Relaxed structures: AgInO2

In AgInO2, every In atom was replaced by Al or Co. Each began in the structure of AgInO2, and the atoms and the lattice relaxed within its symmetry.

AgInO2 (P63/mmc), relaxed in PBE (SIESTA):
{"group": "P6_3/mmc", "cell": {"a": 3.357, "c": 12.817}, "sites": [["Ag", "2c", "1/3", "2/3", 0.25], ["In", "2a", 0, 0, 0], ["O", "4f", "1/3", "2/3", 0.0849]]}

AgAlO2 (P63/mmc), relaxed in PBE (SIESTA):
{"group": "P6_3/mmc", "cell": {"a": 2.924, "c": 12.419}, "sites": [["Ag", "2c", "1/3", "2/3", 0.25], ["Al", "2a", 0, 0, 0], ["O", "4f", "1/3", "2/3", 0.0776]]}

AgCoO2 (P63/mmc), relaxed in PBEsol (VASP):
{"group": "P6_3/mmc", "cell": {"a": 2.843, "c": 12.221}, "sites": [["Ag", "2c", "1/3", "2/3", 0.25], ["Co", "2a", 0, 0, 0], ["O", "4f", "1/3", "2/3", 0.0775]]}

AgCoO2 (P63/mmc), relaxed in PBE (SIESTA):
{"group": "P6_3/mmc", "cell": {"a": 2.883, "c": 12.516}, "sites": [["Ag", "2c", "1/3", "2/3", 0.25], ["Co", "2a", 0, 0, 0], ["O", "4f", "1/3", "2/3", 0.0767]]}
